Tetragonal BaCuAsF from first principles

BaCuAsF was derived from SrCuAsF (P4/nmm) by replacing Sr by Ba.

We optimised the atoms and lattice with plane-wave r2SCAN in our DFT code, keeping the symmetry. For comparison we relaxed it with PBEsol (our DFT code) and the machine-learned potential PET-MAD-S 1.6.

Computing times, on virtual CPUs of a shared AMD EPYC server
Method | k-points | One run
r2SCAN (our DFT code) | 9×9×4 | 66 s on 1 CPU
r2SCAN (GPAW) | 9×9×4 | not given
PBEsol (our DFT code) | 9×9×4 | 36 s on 1 CPU
r2SCAN+D3(BJ)-ATM (our DFT code) | 9×9×4 | 35 s on 1 CPU
TM (VASP) | 9×9×4 | not given
HSE06 (our DFT code) | 7×7×3 | 43 s on 4 CPUs
HSEsol (our DFT code) | 7×7×3 | 47 s on 4 CPUs
PET-MAD-S 1.6 | n/a | under 1 s on 1 CPU
One run is the wall time to compute the 8-atom cell from scratch, at fixed geometry with those k-points, plus any analysis of its bands, orbitals and charges, which differs between methods.

The density of states is a broadened average over interpolated bands, and can be 20% or more from the value at the Fermi level itself.

Property | r2SCAN | PBEsol | PET-MAD-S 1.6
Formation energy (eV/atom) | −1.952 | −1.778 | −1.957
Volume per atom (Å³) | 20.41 | 19.70 | 20.47
Bulk modulus (GPa) | n/a | 64 | n/a
Density of states at E_F (states/eV per atom) | 0.35 | 0.34 | n/a
Shear modulus (GPa) | n/a | 31 | n/a
Debye temperature from elasticity (K) | n/a | 273 | n/a
Highest phonon at Γ (cm⁻¹) | n/a | 256 | 262

It has no band gap in r2SCAN, and the states at the Fermi level are mainly As p and Cu d. It has none in HSE06 or HSEsol either.

At 0 K, PBEsol finds no imaginary vibration at the zone centre, though PET-MAD-S 1.6 finds it unstable, with imaginary vibration at the zone centre (down to 55i cm⁻¹).

The crystal is tetragonal, P4/nmm (No. 129, origin choice 1), with a = 4.252 Å, c = 9.028 Å. Its sites are F 2b (0, 0, 1/2); Cu 2a (0, 0, 0); As 2c (0, 1/2, 0.134); Ba 2c (1/2, 0, 0.327).